Trigonal TiMo3Si2C6 from first principles

The starting structure is that of SiC (P6_3mc), with 1/2 of the Si replaced by Mo and 1/6 of the Si replaced by Ti in one ordered arrangement.

How was it computed?
The geometry is from r2SCAN (VASP, 520 eV cutoff) under symmetry constraints. Single-point runs followed with the hybrid HSE06 (VASP). Values from PBEsol (GPAW) follow a separate relaxation.

Computing times, on virtual CPUs of a shared Intel Xeon server
Method | k-points | One run
r2SCAN (VASP) | 11×11×2 | not given
r2SCAN (GPAW) | 11×11×2 | 2.5 min on 8 CPUs
PBEsol (GPAW) | 11×11×2 | 99 s on 4 CPUs
r2SCAN+rVV10 (VASP) | 11×11×2 | not given
HSE06 (VASP) | 10×10×2 | not given
One run is the wall time to compute the 12-atom cell from scratch, at fixed geometry with those k-points, plus any analysis of its bands, orbitals and charges, which differs between methods. HSE06 (VASP) takes its exact exchange from every second k-point along each axis.

The formation energy's elemental references include diamond-cubic C. HSE06 tends to make a metal's bands too wide and its moments too large, so a GGA is often nearer to measurement. The density of states is a broadened average over interpolated bands, and can be 20% or more from the value at the Fermi level itself. A review of the runs doubts the density of states, as the average over energy may be far from the value at the Fermi level itself, and can even change the other way.

What does the calculation predict?
Property | r2SCAN | HSE06 | PBEsol
Formation energy (eV/atom) | 0.127 | n/a | 0.239
Volume per atom (Å³) | 12.02 | n/a | 11.84
Density of states within 0.4 eV of E_F (states/eV per atom) | 0.42 | 0.30 | 0.43

It has no band gap in r2SCAN, and the states at the Fermi level are mainly Mo d. It has none in HSE06 either.

What is known of its stability?
At 0 K, the machine-learned potential MACE-MPA-0 finds it unstable, with imaginary vibration at the zone centre (down to 125i cm⁻¹). In r2SCAN it is unstable against its elements.

Where are the atoms?
The crystal is trigonal (P3m1). Its primitive cell in POSCAR format:
TiMo3Si2C6
1.0
3.161 0 0
-1.5805 2.7375 0
0 0 16.6626
C Si Ti Mo
6 2 1 3
Direct
0 0 0.8897
0 0 0.3618
0.3333 0.6667 0.7179
0.6667 0.3333 0.2119
0.6667 0.3333 0.5419
0.3333 0.6667 0.0376
0.6667 0.3333 0.3263
0 0 0.0052
0.3333 0.6667 0.1657
0.3333 0.6667 0.8362
0.6667 0.3333 0.6631
0 0 0.489